Crystal record: Sr2La4Sn3O2 (I4/mmm)

The starting structure is a calculated one from the Alexandria database (agm004489303).

Method
r2SCAN: meta-GGA DFT (our DFT code), gave the structure
PBEsol: plane-wave DFT (our DFT code), relaxed for itself
MACE-MPA-0: machine-learned potential, relaxed for itself

Computing times, on virtual CPUs of a shared AMD EPYC server
Method | k-points | One run
r2SCAN (our DFT code) | 5×5×5 | 79 s on 1 CPU
r2SCAN (VASP) | 5×5×5 | not given
PBEsol (our DFT code) | 5×5×5 | 39 s on 1 CPU
r2SCAN+rVV10 (our DFT code) | 5×5×5 | 49 s on 1 CPU
MACE-MPA-0 | n/a | under 1 s on 1 CPU
One run is the wall time to compute the 11-atom cell from scratch, at fixed geometry with those k-points, plus any analysis of its bands, orbitals and charges, which differs between methods.

Properties
Property | r2SCAN | PBEsol | MACE-MPA-0
Formation energy (eV/atom) | −1.683 | −1.534 | −1.565
Volume per atom (Å³) | 30.10 | 28.85 | 29.92
Bulk modulus (GPa) | n/a | 54 | 48
Shear modulus (GPa) | n/a | 28 | 24
Debye temperature from elasticity (K) | n/a | 235 | 219
Highest TO phonon at Γ (cm⁻¹) | n/a | 263 | 233

It has no band gap in r2SCAN. r2SCAN-L in the program VASP has no result, as it failed a test of convergence.

Stability
At 0 K, PBEsol finds no imaginary vibration at the zone centre, though MACE-MPA-0 finds it unstable, with imaginary vibration in a supercell of 44 atoms (down to 44i cm⁻¹).

Structure
data_Sr2La4Sn3O2
_symmetry_space_group_name_H-M 'I4/mmm'
_symmetry_Int_Tables_number 139
_cell_length_a 5.006
_cell_length_b 5.006
_cell_length_c 26.433
_cell_angle_alpha 90
_cell_angle_beta 90
_cell_angle_gamma 90
loop_
_atom_site_label
_atom_site_fract_x
_atom_site_fract_y
_atom_site_fract_z
O1 0 0 0.4023
Sr1 0 0 0.3012
Sn1 0 0 0
Sn2 0 0 0.1709
La1 0 0.5 0.0857